Relaxed structures: Sr3Bi2

In Sr3Bi2, a fraction x of the Sr atoms was replaced by Ba. Every composition used one cell of 5 atoms with 3 of these sites, and the atoms and the lattice relaxed.

Sr3Bi2 (P-3m1), relaxed in PBEsol (VASP):
{"group": "P-3m1", "cell": {"a": 5.625, "c": 7.159}, "sites": [["Bi", "2d", "1/3", "2/3", 0.7916], ["Sr", "1a", 0, 0, 0], ["Sr", "2d", "1/3", "2/3", 0.3148]]}

Sr3Bi2 (P-3m1), relaxed in LDA (GPAW):
{"group": "P-3m1", "cell": {"a": 5.561, "c": 7.027}, "sites": [["Bi", "2d", "1/3", "2/3", 0.7912], ["Sr", "1a", 0, 0, 0], ["Sr", "2d", "1/3", "2/3", 0.3126]]}

BaSr2Bi2 (P-3m1), relaxed in LDA (GPAW):
{"group": "P-3m1", "cell": {"a": 5.662, "c": 7.129}, "sites": [["Ba", "1a", 0, 0, 0], ["Bi", "2d", "1/3", "2/3", 0.7838], ["Sr", "2d", "1/3", "2/3", 0.3164]]}

Ba2SrBi2 (P-3m1), relaxed in PBEsol (VASP):
{"group": "P-3m1", "cell": {"a": 5.82, "c": 7.334}, "sites": [["Ba", "2d", "1/3", "2/3", 0.303], ["Bi", "2d", "1/3", "2/3", 0.7978], ["Sr", "1a", 0, 0, 0]]}

Ba2SrBi2 (P-3m1), relaxed in LDA (GPAW):
{"group": "P-3m1", "cell": {"a": 5.764, "c": 7.247}, "sites": [["Ba", "2d", "1/3", "2/3", 0.3024], ["Bi", "2d", "1/3", "2/3", 0.7977], ["Sr", "1a", 0, 0, 0]]}

Ba3Bi2 (P-3m1), relaxed in LDA (GPAW):
{"group": "P-3m1", "cell": {"a": 5.883, "c": 7.241}, "sites": [["Ba", "1a", 0, 0, 0], ["Ba", "2d", "1/3", "2/3", 0.3013], ["Bi", "2d", "1/3", "2/3", 0.7897]]}

Ba3Bi2 (P-3m1), relaxed in r2SCAN (GPAW):
{"group": "P-3m1", "cell": {"a": 6.011, "c": 7.565}, "sites": [["Ba", "1a", 0, 0, 0], ["Ba", "2d", "1/3", "2/3", 0.3061], ["Bi", "2d", "1/3", "2/3", 0.7872]]}
